Relaxed structures: HfNbS4

Sheets with different numbers of (100) layers were taken from layered HfNbS4, stacked as in the bulk. Indices refer to the conventional cell of the ordered crystal (P2/m). On the hexagonal axes of the simpler crystal in which Nb and Hf aren't told apart, (100) is of the type {0001}. Each sheet stands free in vacuum, and its atoms and in-plane lattice relaxed.

A sheet of HfNbS4 (P2/m), 1 layer, relaxed in PBE+D3(BJ) (GPAW):
6
Lattice="3.4571 0 0 0 6.026 0 0 0 16.031" pbc="T T F"
S 1.729 0.971 6.51
S 0 4.062 6.498
Nb 0 0 8.016
Hf 1.729 3.013 8.016
S 0 1.964 9.533
S 1.729 5.055 9.521

A sheet of HfNbS4 (P2/m), 2 layers, relaxed in PBE+D3(BJ) (GPAW):
12
Lattice="3.4495 0 0 0 6.0146 0 0 0 21.7558" pbc="T T F"
S 1.725 0.967 6.494
S 0 4.057 6.479
Nb 0 0.003 8.009
Hf 1.725 3.007 7.995
S 0 1.96 9.516
S 1.725 5.043 9.507
S 1.725 0.955 12.249
S 0 4.038 12.239
Nb 0 5.995 13.747
Hf 1.725 2.991 13.761
S 0 1.941 15.277
S 1.725 5.031 15.261
